Monoclinic WMo2S3Te3 from first principles

The starting structure is that of MoS2 (R3m), with 1/2 of the S replaced by Te and 1/3 of the Mo replaced by W in one ordered arrangement.

The geometry is from r2SCAN+D3(BJ) (our DFT code, 500 eV cutoff) under symmetry constraints. Single-point runs followed with the hybrid HSE06+D3(BJ) (our DFT code). Values from rVV10 (our DFT code) follow a separate relaxation.

Computing times, on virtual CPUs of a shared AMD EPYC server
Method | k-points | One run
r2SCAN+D3(BJ) (our DFT code) | 8×4×4 | 2.5 min on 1 CPU
r2SCAN+D3(BJ) (VASP) | 8×4×4 | not given
rVV10 (our DFT code) | 8×4×4 | 97 s on 1 CPU
r2SCAN+rVV10 (our DFT code) | 8×4×4 | 82 s on 1 CPU
HISS (our DFT code) | 5×2×2 | 98 s on 1 CPU
HSE06+D3(BJ) (our DFT code) | 5×2×2 | 90 s on 1 CPU
One run is the wall time to compute the 9-atom cell from scratch, at fixed geometry with those k-points, plus any analysis of its bands, orbitals and charges, which differs between methods. Semilocal runs correct the energies, forces and stresses of HISS (our DFT code) and HSE06+D3(BJ) (our DFT code) for a coarse k-mesh, and a single run's time leaves them out.

Spin-orbit coupling is left out of the properties listed below, though the crystal holds Te and W. The formation energy's elemental references include the S8 molecule. The HSE06+D3(BJ) k-mesh is coarse, which can put its gap about 0.1 eV off.

Property | r2SCAN+D3(BJ) | HSE06+D3(BJ) | rVV10
Band gap (eV) | 0.64 | 0.97 | 0.50
Formation energy (eV/atom) | −0.577 | n/a | −0.474
Volume per atom (Å³) | 21.30 | n/a | 22.16
Bulk modulus (GPa) | n/a | n/a | 51

In r2SCAN+D3(BJ) the gap is indirect; the valence edge is mainly Mo d and S p. The machine-learned potential PET-OMat-S+D3(BJ) disagrees on the bulk modulus, giving 70 GPa.

At 0 K, rVV10 finds no imaginary vibration at the zone centre.

{"space_group": "Cm (No. 8)", "abc_angstrom": [16.319, 3.35, 7.628], "angles": [90, 113.18, 90], "sites": [["S", "2a", 0.3909, 0, 0.0254], ["S", "2a", 0.7231, 0, 0.6906], ["S", "2a", 0.0567, 0, 0.3569], ["Mo", "2a", 0.3281, 0, 0.6773], ["Mo", "2a", 0.6621, 0, 0.3445], ["Te", "2a", 0.5034, 0, 0.7405], ["Te", "2a", 0.837, 0, 0.4074], ["Te", "2a", 0.1709, 0, 0.0738], ["W", "2a", 0.9957, 0, 0.0134]]}